Trigonal ZnAuInO4 from first principles

ZnAuInO4 was derived from ZnAuGaO4 (R3m; itself made from InGaZnO4 by substitution) by replacing Ga by In.

PBEsol: plane-wave DFT (VASP), gave the structure
MACE-MPA-0: machine-learned potential, relaxed for itself

Computing times, on virtual CPUs of a shared server
Method | k-points | One run
PBEsol (VASP) | 13×13×13 | 4.4 min on 2 CPUs
MACE-MPA-0 | n/a | under 1 s on 1 CPU
One run is the wall time to compute the 7-atom cell from scratch, at fixed geometry with those k-points, plus any analysis of its bands, orbitals and charges, which differs between methods.

A machine-learned potential finds that this structure, once disturbed, distorts and gains at least 68 meV per atom. The density of states is a broadened average over interpolated bands, and can be 20% or more from the value at the Fermi level itself.

data_ZnAuInO4
_symmetry_space_group_name_H-M 'R3m'
_symmetry_Int_Tables_number 160
_cell_length_a 3.526
_cell_length_b 3.526
_cell_length_c 25.248
_cell_angle_alpha 90
_cell_angle_beta 90
_cell_angle_gamma 120
loop_
_atom_site_label
_atom_site_fract_x
_atom_site_fract_y
_atom_site_fract_z
O1 0 0 0.7002
O2 0 0 0.3008
O3 0 0 0.8744
O4 0 0 0.1284
Zn1 0 0 0.7797
In1 0 0 0.215
Au1 0 0 0.0016

Formation energy (eV/atom): PBEsol gives −0.881, MACE-MPA-0 gives −0.960
Volume per atom (Å³): PBEsol gives 12.95, MACE-MPA-0 gives 13.57
Density of states at E_F (states/eV per atom): PBEsol gives 0.24

It has no band gap in PBEsol, and the states at the Fermi level are mainly Au d and O p.

At 0 K, MACE-MPA-0 finds it unstable, with imaginary vibration at the zone centre (down to 123i cm⁻¹).